Relaxed structures: Hg6SeTe5

One point defect at a time was put into Hg6SeTe5: Te vacancy (site 1 of 3); Se-on-Te antisite (site 2 of 3); Te-on-Hg antisite (site 2 of 4). The perfect cell has 24 atoms. Its lattice was held, and the atoms relaxed.

Hg6SeTe5 (P2), relaxed in r2SCAN:
{"group": "P2", "cell": {"a": 7.984, "b": 4.686, "c": 10.305, "beta": 90.94}, "sites": [["Hg", "1b", 0, 0.6906, 0.5], ["Hg", "1d", 0.5, 0.1894, 0.5], ["Hg", "2e", 0.1402, 0.1531, 0.1598], ["Hg", "2e", 0.3465, 0.6498, 0.8333], ["Se", "1a", 0, 0.4902, 0], ["Te", "1c", 0.5, 0.0126, 0], ["Te", "2e", 0.2391, 0.2501, 0.6633], ["Te", "2e", 0.2522, 0.7555, 0.3282]]}

Hg6SeTe5 (P2), relaxed in PBEsol:
{"group": "P2", "cell": {"a": 7.702, "b": 4.509, "c": 10.068, "beta": 90.42}, "sites": [["Hg", "1b", 0, 0.646, 0.5], ["Hg", "1d", 0.5, 0.1466, 0.5], ["Hg", "2e", 0.1662, 0.1847, 0.1618], ["Hg", "2e", 0.3188, 0.6686, 0.8374], ["Se", "1a", 0, 0.5235, 0], ["Te", "1c", 0.5, 0.0426, 0], ["Te", "2e", 0.2242, 0.2282, 0.6663], ["Te", "2e", 0.2679, 0.7392, 0.3276]]}

A neutral Te vacancy (site 1 of 3) in Hg6SeTe5 (P2), 24-atom cell, relaxed in r2SCAN:
23
Lattice="-7.9836 -4.6857 0.0655 7.9836 -4.6857 -0.0655 -0.0847 4.6857 10.3048" pbc="T T T"
Se 0.132 -2.553 0.038
Se -0.123 -7.18 0.13
Te 3.697 -4.571 0.125
Hg -7.002 -4.257 1.604
Hg -2.949 -6.272 1.829
Hg -3.014 -1.569 1.861
Hg 1.109 -4.051 2.002
Te -2.094 -3.51 3.439
Te 1.906 -1.271 3.384
Te 5.965 -3.455 3.466
Hg 1.338 -5.797 4.056
Hg -0.216 -1.474 5.073
Hg 4.15 -3.575 5.471
Hg -3.799 -4.046 5.654
Te 1.703 1.678 6.204
Te 1.803 -3.431 6.843
Te 6.028 -1.104 6.794
Te -2.114 -1.142 6.984
Hg -5.592 -1.592 8.524
Hg 2.64 -1.691 8.705
Hg -1.076 0.593 8.732
Hg -1.337 -4.088 8.82
Te -4.193 -0.021 10.259

A neutral Te vacancy (site 1 of 3) in Hg6SeTe5 (P2), 24-atom cell, relaxed in PBEsol:
23
Lattice="-7.7023 -4.5086 0.0287 7.7023 -4.5086 -0.0287 -0.036 4.5086 10.0681" pbc="T T T"
Se -0.105 -6.763 0.105
Te 3.609 -4.279 0.056
Se 0.049 -2.32 0.104
Hg -6.646 -4.032 1.517
Hg -2.623 -5.936 1.753
Hg -2.647 -1.353 1.769
Hg 1.237 -3.891 1.978
Te -1.896 -3.411 3.336
Te 2.007 -1.256 3.318
Te 5.937 -3.385 3.403
Hg 1.226 -5.706 3.994
Hg -0.11 -1.547 5.026
Hg -3.726 -4.043 5.384
Hg 4.063 -3.523 5.38
Te 1.553 1.452 6.144
Te 5.934 -1.164 6.596
Te 1.674 -3.429 6.688
Te -2.099 -1.204 6.853
Hg -5.55 -1.576 8.423
Hg -1.291 0.784 8.507
Hg -1.423 -3.816 8.565
Hg 2.38 -1.631 8.576
Te -3.997 0.083 9.986

A neutral Se-on-Te antisite (site 2 of 3) in Hg6SeTe5 (P2), 24-atom cell, relaxed in r2SCAN:
24
Lattice="-7.9836 -4.6857 0.0655 7.9836 -4.6857 -0.0655 -0.0847 4.6857 10.3048" pbc="T T T"
Se -0.001 -7.077 0.004
Se 0.006 -2.41 0.025
Hg -2.812 -6.33 1.729
Hg -6.879 -3.983 1.688
Hg 1.079 -3.988 1.674
Hg -2.815 -1.668 1.734
Te 1.984 -5.843 3.391
Te 6.041 -3.514 3.4
Te 1.992 -1.12 3.384
Te -2.028 -3.527 3.52
Hg 3.959 -3.764 5.112
Hg -0.032 -6.12 5.179
Hg -4.131 -3.703 5.217
Hg -0.008 -1.367 5.181
Te 1.861 -3.498 6.803
Se 1.936 1.224 6.81
Te 5.934 -1.164 6.896
Te -2.042 -1.131 6.942
Hg -5.244 -1.746 8.545
Hg 2.716 -1.647 8.553
Hg -1.169 -3.984 8.679
Hg -1.133 0.721 8.652
Te -4.125 -0.014 10.269
Te 3.895 0.053 10.269

A neutral Se-on-Te antisite (site 2 of 3) in Hg6SeTe5 (P2), 24-atom cell, relaxed in PBEsol:
24
Lattice="-7.7023 -4.5086 0.0287 7.7023 -4.5086 -0.0287 -0.036 4.5086 10.0681" pbc="T T T"
Se -0.003 -6.651 0
Se 0.013 -2.171 0.005
Hg -6.426 -3.688 1.626
Hg -2.483 -1.502 1.634
Hg -2.473 -5.99 1.656
Hg 1.241 -3.695 1.661
Te 2.057 -5.698 3.31
Te 5.967 -3.479 3.329
Te 2.045 -1.152 3.312
Te -1.816 -3.475 3.393
Hg 3.837 -3.818 5.009
Hg -0.021 -1.571 5.037
Hg 0.024 -6.142 5.084
Hg -3.943 -3.799 5.102
Te 1.709 -3.458 6.692
Se 1.781 1.089 6.697
Te -2.078 -1.165 6.779
Te 5.63 -1.178 6.754
Hg -1.301 -3.679 8.45
Hg -5.238 -1.588 8.382
Hg 2.443 -1.463 8.382
Hg -1.271 0.817 8.442
Te -3.925 0.131 10.034
Te 3.799 0.203 10.047

A neutral Te-on-Hg antisite (site 2 of 4) in Hg6SeTe5 (P2), 24-atom cell, relaxed in r2SCAN:
24
Lattice="-7.9836 -4.6857 0.0655 7.9836 -4.6857 -0.0655 -0.0847 4.6857 10.3048" pbc="T T T"
Se -0.053 -7.071 0.028
Te -3.992 -4.537 0.033
Te 3.992 -4.547 -0.033
Hg -2.767 -6.32 1.647
Hg 1.238 -3.964 1.576
Hg -6.89 -3.971 1.702
Hg -2.839 -1.523 1.901
Te 2.185 -5.885 3.231
Te 5.95 -3.508 3.408
Te 2.004 -1.118 3.387
Te -1.825 -3.549 3.455
Hg 3.783 -3.92 5.066
Te -0.042 -6.146 5.152
Hg -3.868 -3.92 5.239
Hg -0.042 -1.51 5.152
Te 1.74 -3.549 6.85
Te 1.949 1.178 6.831
Te -2.088 -1.118 6.918
Te 5.714 -1.199 7.008
Hg 2.754 -1.523 8.404
Hg -1.323 -3.964 8.728
Hg -5.301 -1.634 8.723
Hg -1.178 0.714 8.669
Se -0.031 2.3 10.277

A neutral Te-on-Hg antisite (site 2 of 4) in Hg6SeTe5 (P2), 24-atom cell, relaxed in PBEsol:
24
Lattice="-7.7023 -4.5086 0.0287 7.7023 -4.5086 -0.0287 -0.036 4.5086 10.0681" pbc="T T T"
Te -3.851 -4.268 0.014
Te 3.851 -4.188 -0.014
Se -0.023 -2.153 0.019
Hg -2.449 -6.045 1.549
Hg -6.444 -3.704 1.641
Hg 1.31 -3.697 1.616
Hg -2.46 -1.391 1.742
Te 2.266 -5.754 3.159
Te 2.057 -1.188 3.296
Te -1.642 -3.542 3.357
Te 5.977 -3.453 3.355
Te -0.018 -5.866 5.034
Hg -3.824 -3.938 5.029
Hg 3.788 -3.938 5.039
Hg -0.018 -1.61 5.034
Te 1.606 -3.542 6.711
Te 1.689 1.056 6.685
Te -2.093 -1.188 6.772
Te 5.4 -1.245 6.881
Hg 2.424 -1.391 8.326
Hg -1.346 -3.697 8.452
Hg -5.289 -1.537 8.548
Hg -1.295 0.804 8.456
Se -0.013 -2.153 10.049
